Relaxed structures: PTeAsSe2

A uniaxial stress strained a sheet of PTeAsSe2 in its plane, at right angles to a shortest lattice vector. Positive strain is tensile. The atoms and the rest of the lattice relaxed, so that the only stress is the imposed one.

A sheet of PTeAsSe2, relaxed in PBE (VASP):
10
Lattice="9.9135 0 0 0 3.7864 0 0 0 18.7259" pbc="T T F"
Se 7.136 0 6.574
P 6.005 1.893 7.646
Se 0.475 1.893 7.887
Te 3.471 0 8.751
As 8.863 0 8.875
Se 6.951 1.893 9.73
P 1.81 1.893 9.978
As 4.737 0 11.072
Te 0.313 0 11.255
Se 3.397 1.893 12.136

A sheet of PTeAsSe2, +1.5% uniaxial strain in its plane, at right angles to a shortest lattice vector, relaxed in PBE (VASP):
10
Lattice="10.0587 0 0 0 3.779 0 0 0 18.7259" pbc="T T F"
Se 7.273 0 6.591
P 6.141 1.89 7.663
Se 0.458 1.89 7.892
Te 3.493 0 8.731
As 9 0 8.899
Se 7.069 1.89 9.747
P 1.827 1.89 9.962
As 4.759 0 11.046
Te 0.346 0 11.258
Se 3.422 1.89 12.114

A sheet of PTeAsSe2, +3% uniaxial strain in its plane, at right angles to a shortest lattice vector, relaxed in PBE (VASP):
10
Lattice="10.2074 0 0 0 3.7725 0 0 0 18.7259" pbc="T T F"
Se 7.415 0 6.605
P 6.283 1.886 7.679
Se 0.444 1.886 7.896
Te 3.513 0 8.713
As 9.142 0 8.921
Se 7.198 1.886 9.762
P 1.841 1.886 9.946
As 4.778 0 11.024
Te 0.375 0 11.261
Se 3.447 1.886 12.096

A sheet of PTeAsSe2, +6% uniaxial strain in its plane, at right angles to a shortest lattice vector, relaxed in PBE (VASP):
10
Lattice="10.5047 0 0 0 3.7642 0 0 0 18.7259" pbc="T T F"
Se 7.729 0 6.622
P 6.599 1.882 7.699
Se 0.43 1.882 7.898
Te 3.53 0 8.695
As 9.431 0 8.952
Se 7.492 1.882 9.778
P 1.851 1.882 9.917
As 4.783 0 11
Te 0.415 0 11.268
Se 3.469 1.882 12.075

A sheet of PTeAsSe2, +6% uniaxial strain in its plane, at right angles to a shortest lattice vector, other dimensions held, relaxed in PBE (VASP):
10
Lattice="10.5047 0 0 0 3.7862 0 0 0 18.7259" pbc="T T F"
Se 7.728 0 6.632
P 6.604 1.893 7.705
Se 0.419 1.893 7.899
Te 3.523 0 8.691
As 9.43 0 8.956
Se 7.498 1.893 9.783
P 1.85 1.893 9.913
As 4.779 0 10.992
Te 0.426 0 11.267
Se 3.473 1.893 12.067
